Relaxed structures: Cu2CrGaO4

In Cu2CrGaO4, one Cu atom in 8 was replaced by Mg, Zn or Cd. All runs used one cell of 32 atoms, in which the atoms and the lattice relaxed.

Cu2CrGaO4 (C2/m), spin-polarized, relaxed in r2SCAN:
{"group": "C2/m", "cell": {"a": 5.114, "b": 2.975, "c": 11.42, "beta": 90.23}, "sites": [["Cr", "2c", 0, 0, 0.5], ["Cu", "4i", 0.1654, 0.5, 0.7494], ["Ga", "2a", 0, 0, 0], ["O", "4i", 0.1657, 0.5, 0.5888], ["O", "4i", 0.1658, 0.5, 0.9116]]}

Cu2CrGaO4 (C2/m), spin-polarized, relaxed in HSE06:
{"group": "C2/m", "cell": {"a": 5.148, "b": 2.987, "c": 11.396, "beta": 90.11}, "sites": [["Cr", "2c", 0, 0, 0.5], ["Cu", "4i", 0.166, 0.5, 0.7493], ["Ga", "2a", 0, 0, 0], ["O", "4i", 0.1659, 0.5, 0.5874], ["O", "4i", 0.1664, 0.5, 0.9121]]}

Cu2CrGaO4 (C2/m), spin-polarized, relaxed in HSEsol:
{"group": "C2/m", "cell": {"a": 5.091, "b": 2.957, "c": 11.3, "beta": 90.2}, "sites": [["Cr", "2c", 0, 0, 0.5], ["Cu", "4i", 0.1657, 0.5, 0.7493], ["Ga", "2a", 0, 0, 0], ["O", "4i", 0.1659, 0.5, 0.9117], ["O", "4i", 0.166, 0.5, 0.5879]]}

Mg substituting for Cu in Cu2CrGaO4 (C2/m), 1 in 8, spin-polarized, relaxed in r2SCAN:
32
Lattice="-2.9795 5.1253 -0.0081 -2.9795 -5.1253 0.0081 2.9795 -0.018 11.5013" pbc="T T T"
O -2.979 -3.416 0.953
O -4.471 -0.853 1.013
O -1.488 -0.853 1.013
O -2.979 1.715 1.01
Mg -2.979 -3.402 2.88
Cu -4.472 -0.868 2.885
Cu -1.487 -0.868 2.885
Cu -2.979 1.731 2.882
O -1.486 -0.862 4.738
O -2.979 1.712 4.736
O -1.493 4.264 4.73
O 0 1.704 4.795
Cr -1.488 -2.571 5.782
Cr -2.979 -0.009 5.755
Cr 0 -0.016 5.78
Cr -1.491 2.555 5.774
O -1.48 -4.292 6.786
O -2.979 -1.715 6.786
O 0 -1.73 6.791
O -1.499 0.833 6.778
Cu 0 -1.715 8.625
Cu -1.487 0.823 8.615
Cu 1.487 0.823 8.615
Cu 0 3.411 8.614
O 0 -1.714 10.476
O -1.478 0.829 10.469
O 1.478 0.829 10.469
O 0 3.399 10.472
Ga -1.488 -2.58 11.476
Ga -2.979 -0.015 11.472
Ga 0 -0.016 11.498
Ga -1.491 2.545 11.468

Mg substituting for Cu in Cu2CrGaO4 (C2/m), 1 in 8, spin-polarized, relaxed in PBEsol:
32
Lattice="-2.9734 5.0804 -0.0104 -2.9734 -5.0804 0.0104 2.9734 -0.0231 11.4934" pbc="T T T"
O -2.973 -3.386 0.966
O -4.464 -0.846 1.029
O -1.483 -0.846 1.029
O -2.973 1.698 1.023
Mg -2.973 -3.387 2.89
Cu -4.476 -0.842 2.891
Cu -1.471 -0.842 2.891
Cu -2.973 1.704 2.888
O -1.492 -0.841 4.73
O -2.973 1.703 4.73
O -1.482 4.239 4.72
O 0 1.695 4.801
Cr -2.973 -0.003 5.744
Cr -1.486 -2.547 5.788
Cr 0 -0.022 5.771
Cr -1.488 2.533 5.778
O -1.483 -4.267 6.782
O -2.973 -1.699 6.781
O 0 -1.717 6.789
O -1.49 0.813 6.771
Cu 0 -1.702 8.614
Cu -1.48 0.799 8.6
Cu 1.48 0.799 8.6
Cu 0 3.377 8.598
O -1.475 0.811 10.448
O 1.475 0.811 10.448
O 0 3.358 10.449
O 0 -1.708 10.458
Ga -1.486 -2.566 11.466
Ga -2.973 -0.024 11.46
Ga 0 -0.024 11.492
Ga -1.487 2.514 11.456

Mg substituting for Cu in Cu2CrGaO4 (C2/m), 1 in 8, spin-polarized, relaxed in HSE06:
32
Lattice="-2.9915 5.157 -0.0056 -2.9915 -5.157 0.0056 2.9915 -0.0125 11.477" pbc="T T T"
O -2.991 -3.438 0.948
O -4.488 -0.86 1.004
O -1.495 -0.86 1.004
O -2.991 1.723 1.002
Mg -2.991 -3.429 2.872
Cu -4.485 -0.869 2.881
Cu -1.498 -0.869 2.881
Cu -2.991 1.733 2.879
O -1.493 -0.866 4.747
O -2.991 1.723 4.745
O -1.499 4.291 4.742
O 0 1.717 4.792
Cr -2.991 -0.007 5.747
Cr -1.494 -2.583 5.767
Cr 0 -0.01 5.766
Cr -1.497 2.574 5.762
O -1.503 0.844 6.75
O -1.488 -4.313 6.756
O -2.991 -1.722 6.756
O 0 -1.733 6.76
Cu 0 -1.72 8.604
Cu -1.491 0.836 8.596
Cu 1.491 0.836 8.596
Cu 0 3.434 8.596
O 0 -1.72 10.456
O -1.485 0.841 10.451
O 1.485 0.841 10.451
O 0 3.426 10.455
Ga -2.991 -0.011 11.449
Ga -1.496 2.566 11.446
Ga -1.495 -2.59 11.452
Ga 0 -0.011 11.471

Mg substituting for Cu in Cu2CrGaO4 (C2/m), 1 in 8, spin-polarized, relaxed in HSEsol:
32
Lattice="-2.962 5.102 -0.0065 -2.962 -5.102 0.0065 2.962 -0.0145 11.3824" pbc="T T T"
O -2.962 -3.401 0.936
O -4.446 -0.849 1
O -1.478 -0.849 1
O -2.962 1.706 0.998
Mg -2.962 -3.4 2.85
Cu -4.453 -0.856 2.857
Cu -1.471 -0.856 2.857
Cu -2.962 1.716 2.855
O -1.476 -0.857 4.703
O -2.962 1.706 4.701
O -1.486 4.245 4.696
O 0 1.699 4.757
Cr -1.479 -2.556 5.722
Cr -2.962 -0.007 5.698
Cr 0 -0.012 5.722
Cr -1.483 2.546 5.715
O -1.472 -4.269 6.706
O -2.962 -1.704 6.706
O 0 -1.717 6.712
O -1.49 0.833 6.699
Cu 0 -1.705 8.534
Cu -1.477 0.825 8.525
Cu 1.477 0.825 8.525
Cu 0 3.394 8.525
O 0 -1.702 10.366
O -1.469 0.828 10.36
O 1.469 0.828 10.36
O 0 3.386 10.363
Ga -1.481 2.537 11.35
Ga -1.481 -2.565 11.356
Ga -2.962 -0.014 11.352
Ga 0 -0.013 11.379

Zn substituting for Cu in Cu2CrGaO4 (C2/m), 1 in 8, spin-polarized, relaxed in r2SCAN:
32
Lattice="-2.9829 5.1193 -0.0088 -2.98 -5.1176 0.0065 2.986 -0.0176 11.4866" pbc="T T T"
Ga -3.005 0.009 0.006
O -3.025 -3.401 0.976
O -4.498 -0.841 1.022
O -1.513 -0.849 1.025
O -2.999 1.718 1.008
Zn -2.585 -3.47 2.887
Cu -1.496 -0.91 2.89
Cu -4.499 -0.781 2.89
Cu -3.062 1.719 2.888
O -1.509 -0.852 4.738
O -2.996 1.72 4.748
O -1.511 4.264 4.734
O -0.035 1.72 4.784
Cr -1.511 -2.56 5.786
Cr -3 -0.001 5.759
Cr -0.023 -0.008 5.774
Cr -1.515 2.564 5.762
O -1.506 -4.281 6.784
O -3.001 -1.706 6.786
O -0.023 -1.717 6.791
O -1.515 0.839 6.776
Cu -0.018 -1.7 8.625
Cu -1.508 0.831 8.613
Cu 1.464 0.822 8.614
Cu -0.025 3.415 8.614
O -0.02 -1.706 10.476
O -1.506 0.838 10.468
O 1.461 0.833 10.466
O -0.022 3.404 10.469
Ga 1.469 -2.57 11.472
Ga 2.957 -0.01 11.475
Ga 1.466 2.55 11.476

Zn substituting for Cu in Cu2CrGaO4 (C2/m), 1 in 8, spin-polarized, relaxed in PBEsol:
32
Lattice="-2.9815 5.0671 -0.0107 -2.9761 -5.0639 0.0155 2.9697 -0.0304 11.4694" pbc="T T T"
Ga -2.997 0.008 0.011
O -3.01 -3.363 1.002
O -4.488 -0.83 1.04
O -1.504 -0.841 1.041
O -2.992 1.702 1.026
Zn -2.587 -3.446 2.902
Cu -1.489 -0.894 2.896
Cu -4.501 -0.758 2.9
Cu -3.063 1.699 2.896
O -1.524 -0.835 4.731
O -3 1.704 4.742
O -1.523 4.236 4.721
O -0.06 1.695 4.772
Cr -3.012 -0.001 5.746
Cr -1.521 -2.536 5.775
Cr -0.034 -0.014 5.761
Cr -1.529 2.53 5.781
O -1.517 -4.247 6.778
O -3.002 -1.696 6.779
O -0.045 -1.704 6.786
O -1.524 0.812 6.771
Cu -0.04 -1.697 8.61
Cu -1.516 0.802 8.598
Cu 1.453 0.802 8.592
Cu -0.026 3.364 8.59
O -1.513 0.812 10.445
O 1.452 0.808 10.439
O -0.032 3.35 10.439
O -0.03 -1.708 10.454
Ga 1.461 -2.558 11.458
Ga 2.948 -0.025 11.457
Ga 1.456 2.509 11.46

Zn substituting for Cu in Cu2CrGaO4 (C2/m), 1 in 8, spin-polarized, relaxed in HSE06:
32
Lattice="-2.9953 5.1543 -0.0065 -2.9903 -5.1515 0.0035 2.9986 -0.0124 11.4654" pbc="T T T"
Ga -3.018 0.011 0.005
O -3.041 -3.419 0.966
O -1.518 -0.853 1.018
O -4.515 -0.849 1.01
O -3.01 1.732 0.999
Zn -2.617 -3.541 2.881
Cu -1.493 -0.889 2.886
Cu -4.513 -0.807 2.885
Cu -3.059 1.727 2.884
O -1.512 -0.854 4.744
O -1.517 4.291 4.747
O -3.004 1.733 4.757
O -0.038 1.734 4.79
Cr -3.01 0.003 5.749
Cr -1.514 -2.573 5.77
Cr -0.022 -0.002 5.763
Cr -1.521 2.583 5.757
O -1.51 -4.302 6.754
O -3.009 -1.711 6.757
O -0.023 -1.719 6.762
O -1.52 0.849 6.752
Cu -0.017 -1.707 8.606
Cu -1.512 0.847 8.599
Cu 1.47 0.84 8.596
Cu -0.024 3.442 8.598
O -0.017 -1.71 10.459
O 1.468 0.845 10.45
O -1.512 0.854 10.456
O -0.024 3.436 10.455
Ga 1.476 -2.579 11.453
Ga 2.969 -0.003 11.452
Ga 1.471 2.575 11.452

Zn substituting for Cu in Cu2CrGaO4 (C2/m), 1 in 8, spin-polarized, relaxed in HSEsol:
32
Lattice="-2.9651 5.0969 -0.0077 -2.9606 -5.0942 0.0055 2.9672 -0.0159 11.3689" pbc="T T T"
Ga -2.987 0.011 0.006
O -3.01 -3.383 0.963
O -4.47 -0.84 1.008
O -1.503 -0.843 1.015
O -2.979 1.711 0.996
Zn -2.587 -3.483 2.859
Cu -1.481 -0.882 2.862
Cu -4.468 -0.798 2.862
Cu -3.025 1.707 2.859
O -1.497 -0.845 4.699
O -2.976 1.713 4.71
O -0.038 1.712 4.747
O -1.503 4.242 4.699
Cr -1.501 -2.546 5.723
Cr -2.981 0.001 5.7
Cr -0.022 -0.005 5.716
Cr -1.507 2.552 5.708
O -1.495 -4.256 6.704
O -2.981 -1.695 6.706
O -0.023 -1.704 6.711
O -1.506 0.837 6.7
Cu -0.021 -1.698 8.534
Cu -1.504 0.835 8.527
Cu 1.46 0.83 8.524
Cu -0.023 3.4 8.525
O -0.019 -1.696 10.368
O -1.498 0.839 10.364
O 1.452 0.831 10.357
O -0.025 3.392 10.362
Ga 1.46 -2.555 11.358
Ga 2.938 -0.007 11.357
Ga 1.455 2.543 11.355

Cd substituting for Cu in Cu2CrGaO4 (C2/m), 1 in 8, spin-polarized, relaxed in r2SCAN:
32
Lattice="-2.9766 5.1268 -0.0088 -2.9766 -5.1268 0.0088 2.9766 -0.0194 11.6251" pbc="T T T"
Ga -2.977 -0.004 0.001
O -2.977 -3.437 0.818
O -4.475 -0.858 1.015
O -1.478 -0.858 1.015
O -2.977 1.714 1.015
Cd -2.977 -3.148 2.914
Cu -4.494 -0.85 2.915
Cu -1.459 -0.85 2.915
Cu -2.977 1.742 2.912
O -1.479 -0.873 4.797
O -2.977 1.709 4.792
O -1.498 4.254 4.788
O 0 1.679 4.991
Cr -2.977 -0.015 5.816
Cr -1.483 -2.579 5.885
Cr 0 -0.05 5.884
Cr -1.494 2.548 5.876
O -1.467 -4.314 6.878
O 0 -1.753 6.894
O -2.977 -1.706 6.877
O -1.509 0.813 6.869
Cu 0 -1.707 8.727
Cu -1.475 0.794 8.706
Cu 1.475 0.794 8.706
Cu 0 3.416 8.703
O 0 -1.703 10.574
O -1.456 0.808 10.557
O 1.456 0.808 10.557
O 0 3.387 10.566
Ga -1.483 2.536 11.549
Ga -1.493 -2.591 11.558
Ga -2.977 -0.037 11.558

Cd substituting for Cu in Cu2CrGaO4 (C2/m), 1 in 8, spin-polarized, relaxed in PBEsol:
32
Lattice="-2.9698 5.0697 -0.0151 -2.9698 -5.0697 0.0151 2.9698 -0.0334 11.6164" pbc="T T T"
Ga -2.97 -0.002 0.006
O -2.97 -3.39 0.839
O -4.465 -0.847 1.03
O -1.475 -0.847 1.03
O -2.97 1.701 1.025
Cd -2.97 -3.212 2.935
Cu -4.484 -0.842 2.917
Cu -1.456 -0.842 2.917
Cu -2.97 1.731 2.917
O -1.488 -0.849 4.783
O -2.97 1.703 4.789
O -1.482 4.221 4.768
O 0 1.639 5.011
Cr -2.97 -0.006 5.802
Cr -1.475 -2.546 5.889
Cr 0 -0.076 5.865
Cr -1.495 2.523 5.874
O -1.472 -4.279 6.873
O -2.97 -1.686 6.868
O 0 -1.742 6.903
O -1.498 0.791 6.858
Cu 0 -1.701 8.723
Cu -1.466 0.77 8.688
Cu 1.466 0.77 8.688
Cu 0 3.368 8.68
O -1.455 0.785 10.535
O 1.455 0.785 10.535
O 0 3.334 10.535
O 0 -1.699 10.559
Ga -2.97 -0.048 11.543
Ga -1.478 2.497 11.539
Ga -1.491 -2.572 11.554

Cd substituting for Cu in Cu2CrGaO4 (C2/m), 1 in 8, spin-polarized, relaxed in HSE06:
32
Lattice="-2.9905 5.1641 -0.0064 -2.9905 -5.1641 0.0064 2.9905 -0.014 11.5904" pbc="T T T"
O -2.991 -3.475 0.815
O -4.497 -0.864 1.003
O -1.484 -0.864 1.003
O -2.991 1.721 1.009
Cd -2.991 -3.111 2.903
Cu -4.51 -0.844 2.908
Cu -1.471 -0.844 2.908
Cu -2.991 1.747 2.907
O -1.481 -0.875 4.803
O -2.991 1.716 4.794
O -1.509 4.289 4.797
O 0 1.685 4.976
Cr -2.991 -0.016 5.804
Cr -1.49 -2.6 5.861
Cr 0 -0.041 5.869
Cr -1.5 2.564 5.855
O -1.473 -4.338 6.842
O -2.991 -1.721 6.838
O -1.518 0.826 6.836
O 0 -1.761 6.853
Cu 0 -1.728 8.697
Cu -1.484 0.815 8.68
Cu 1.484 0.815 8.68
Cu 0 3.432 8.677
O 0 -1.718 10.548
O -1.462 0.819 10.531
O 1.462 0.819 10.531
O 0 3.411 10.541
Ga -1.5 -2.609 11.528
Ga -2.991 -0.037 11.523
Ga -1.491 2.555 11.521
Ga 0 -0.023 11.585

Cd substituting for Cu in Cu2CrGaO4 (C2/m), 1 in 8, spin-polarized, relaxed in HSEsol:
32
Lattice="-2.9596 5.1063 -0.0075 -2.9596 -5.1063 0.0075 2.9596 -0.0165 11.4894" pbc="T T T"
Ga -2.96 -0.008 -0.001
O -2.96 -3.436 0.813
O -4.452 -0.854 0.999
O -1.467 -0.854 0.999
O -2.96 1.704 1.005
Cd -2.96 -3.069 2.879
Cu -4.469 -0.834 2.882
Cu -1.45 -0.834 2.882
Cu -2.96 1.731 2.881
O -2.96 1.697 4.745
O -1.495 4.239 4.748
O -1.464 -0.867 4.755
O 0 1.662 4.93
Cr -2.96 -0.017 5.749
Cr -1.474 -2.572 5.811
Cr 0 -0.045 5.819
Cr -1.485 2.534 5.803
O -1.457 -4.293 6.787
O -2.96 -1.703 6.782
O 0 -1.746 6.802
O -1.503 0.813 6.78
Cu 0 -1.712 8.624
Cu -1.468 0.802 8.604
Cu 1.468 0.802 8.604
Cu 0 3.391 8.6
O -1.447 0.807 10.435
O 1.447 0.807 10.435
O 0 3.369 10.443
O 0 -1.7 10.454
Ga -1.485 -2.582 11.428
Ga -2.96 -0.039 11.421
Ga -1.475 2.525 11.421
